Relaxed structures: ZrWTi3C5

In ZrWTi3C5, every Zr atom was replaced by Hf or Ta. Each began in the structure of ZrWTi3C5, and the atoms and the lattice relaxed within its symmetry.

ZrWTi3C5 (R3m), relaxed in PBEsol (Quantum ESPRESSO):
{"group": "R3m", "cell": {"a": 3.094, "c": 37.991}, "sites": [["C", "3a", 0, 0, 0.0038], ["C", "3a", 0, 0, 0.1982], ["C", "3a", 0, 0, 0.4018], ["C", "3a", 0, 0, 0.5962], ["C", "3a", 0, 0, 0.7999], ["Ti", "3a", 0, 0, 0.1004], ["Ti", "3a", 0, 0, 0.7025], ["Ti", "3a", 0, 0, 0.8978], ["W", "3a", 0, 0, 0.4991], ["Zr", "3a", 0, 0, 0.3003]]}

HfWTi3C5 (R3m), relaxed in r2SCAN (VASP):
{"group": "R3m", "cell": {"a": 3.11, "c": 38.14}, "sites": [["C", "3a", 0, 0, 0.0027], ["C", "3a", 0, 0, 0.1985], ["C", "3a", 0, 0, 0.4015], ["C", "3a", 0, 0, 0.5972], ["C", "3a", 0, 0, 0.8002], ["Hf", "3a", 0, 0, 0.3002], ["Ti", "3a", 0, 0, 0.1003], ["Ti", "3a", 0, 0, 0.702], ["Ti", "3a", 0, 0, 0.8982], ["W", "3a", 0, 0, 0.4993]]}

HfWTi3C5 (R3m), relaxed in PBEsol (Quantum ESPRESSO):
{"group": "R3m", "cell": {"a": 3.087, "c": 37.869}, "sites": [["C", "3a", 0, 0, 0.2001], ["C", "3a", 0, 0, 0.4031], ["C", "3a", 0, 0, 0.5985], ["C", "3a", 0, 0, 0.8014], ["C", "3a", 0, 0, 0.9969], ["Hf", "3a", 0, 0, 0.6998], ["Ti", "3a", 0, 0, 0.1018], ["Ti", "3a", 0, 0, 0.2979], ["Ti", "3a", 0, 0, 0.8997], ["W", "3a", 0, 0, 0.5008]]}

TaWTi3C5 (R3m), relaxed in PBEsol (Quantum ESPRESSO):
{"group": "R3m", "cell": {"a": 3.063, "c": 37.531}, "sites": [["C", "3a", 0, 0, 0.0012], ["C", "3a", 0, 0, 0.1996], ["C", "3a", 0, 0, 0.4007], ["C", "3a", 0, 0, 0.5989], ["C", "3a", 0, 0, 0.7998], ["Ta", "3a", 0, 0, 0.3003], ["Ti", "3a", 0, 0, 0.0997], ["Ti", "3a", 0, 0, 0.701], ["Ti", "3a", 0, 0, 0.8991], ["W", "3a", 0, 0, 0.4998]]}

TaWTi3C5 (R3m), held on the lattice of ZrWTi3C5, relaxed in r2SCAN (VASP):
{"group": "R3m", "cell": {"a": 3.12, "c": 38.3}, "sites": [["C", "3a", 0, 0, 0.0007], ["C", "3a", 0, 0, 0.1993], ["C", "3a", 0, 0, 0.4007], ["C", "3a", 0, 0, 0.5992], ["C", "3a", 0, 0, 0.8003], ["Ta", "3a", 0, 0, 0.3002], ["Ti", "3a", 0, 0, 0.0998], ["Ti", "3a", 0, 0, 0.7008], ["Ti", "3a", 0, 0, 0.8991], ["W", "3a", 0, 0, 0.4999]]}

TaWTi3C5 (R3m), held on the lattice of ZrWTi3C5, relaxed in PBEsol (Quantum ESPRESSO):
{"group": "R3m", "cell": {"a": 3.094, "c": 37.991}, "sites": [["C", "3a", 0, 0, 0.1999], ["C", "3a", 0, 0, 0.4009], ["C", "3a", 0, 0, 0.5993], ["C", "3a", 0, 0, 0.8006], ["C", "3a", 0, 0, 0.999], ["Ta", "3a", 0, 0, 0.6997], ["Ti", "3a", 0, 0, 0.1009], ["Ti", "3a", 0, 0, 0.2991], ["Ti", "3a", 0, 0, 0.9003], ["W", "3a", 0, 0, 0.5002]]}
